Relaxed structures: HfNb3Ti2C6

Films of HfNb3Ti2C6 with (100) faces were cut to different thicknesses. Each has the bulk's composition, and bare surfaces. Indices refer to the conventional cell of the ordered crystal (C2/m). The in-plane lattice was held at the bulk's, and all atoms relaxed.

HfNb3Ti2C6 (C2/m), relaxed in PBEsol (GPAW):
{"group": "C2/m", "cell": {"a": 13.652, "b": 3.133, "c": 6.269, "beta": 103.35}, "sites": [["C", "4i", 0.0016, 0, 0.7571], ["C", "4i", 0.1682, 0.5, 0.0805], ["C", "4i", 0.1694, 0.5, 0.5875], ["Hf", "2d", 0, 0.5, 0.5], ["Nb", "2b", 0, 0.5, 0], ["Nb", "4i", 0.1681, 0, 0.3311], ["Ti", "4i", 0.1685, 0, 0.8365]]}

The (100) surface of HfNb3Ti2C6 (C2/m), 6.6 Å film, relaxed in PBEsol (GPAW):
12
Lattice="3.133 0 0 0 6.2686 0 0 0 17.4915" pbc="T T F"
C 0 1.547 6.503
C 0 4.717 6.469
Nb 1.566 3.13 6.629
Ti 1.566 0.006 6.654
Nb 0 1.575 8.746
C 1.566 3.112 8.732
Hf 0 4.709 8.746
C 1.566 0.038 8.76
Ti 1.566 3.144 10.837
Nb 1.566 0.02 10.863
C 0 1.603 10.988
C 0 4.702 11.023

The (100) surface of HfNb3Ti2C6 (C2/m), 13.3 Å film, relaxed in PBEsol (GPAW):
24
Lattice="3.133 0 0 0 6.2686 0 0 0 24.131" pbc="T T F"
C 0 1.548 6.508
C 0 4.707 6.47
Ti 1.566 0.002 6.633
Nb 1.566 3.126 6.631
C 1.566 0.037 8.708
C 1.566 3.105 8.714
Nb 0 1.56 8.783
Hf 0 4.713 8.779
Nb 1.566 0.03 10.978
C 0 1.604 10.983
Ti 1.566 3.129 10.978
C 0 4.689 10.995
C 1.566 0.036 13.136
C 1.566 3.121 13.148
Ti 0 1.596 13.153
Nb 0 4.695 13.153
Nb 1.566 3.165 15.348
Hf 1.566 0.012 15.352
C 0 1.62 15.417
C 0 4.688 15.423
Nb 0 1.599 17.5
Ti 0 4.723 17.498
C 1.566 3.177 17.623
C 1.566 0.018 17.661

The (100) surface of HfNb3Ti2C6 (C2/m), 19.9 Å film, relaxed in PBEsol (GPAW):
36
Lattice="3.133 0 0 0 6.2686 0 0 0 30.7706" pbc="T T F"
C 0 1.547 6.504
C 0 4.704 6.468
Ti 1.566 0.001 6.633
Nb 1.566 3.124 6.632
C 1.566 0.036 8.696
C 1.566 3.104 8.706
Nb 0 1.557 8.793
Hf 0 4.713 8.78
Nb 1.566 0.03 10.972
C 0 1.607 10.986
Ti 1.566 3.128 10.974
C 0 4.687 10.996
C 1.566 0.032 13.142
Ti 0 1.592 13.133
Nb 0 4.7 13.136
C 1.566 3.126 13.159
Hf 1.566 0.016 15.385
C 0 1.625 15.369
Nb 1.566 3.15 15.385
C 0 4.675 15.402
Nb 0 1.6 17.634
C 1.566 3.174 17.612
Ti 0 4.708 17.638
C 1.566 6.268 17.629
Nb 1.566 0.001 19.799
C 0 1.613 19.774
Ti 1.566 3.172 19.796
C 0 4.693 19.784
Hf 0 1.587 21.99
Nb 0 4.743 21.978
C 1.566 3.196 22.065
C 1.566 6.264 22.075
Ti 1.566 0.03 24.137
Nb 1.566 3.176 24.139
C 0 1.596 24.302
C 0 4.753 24.266
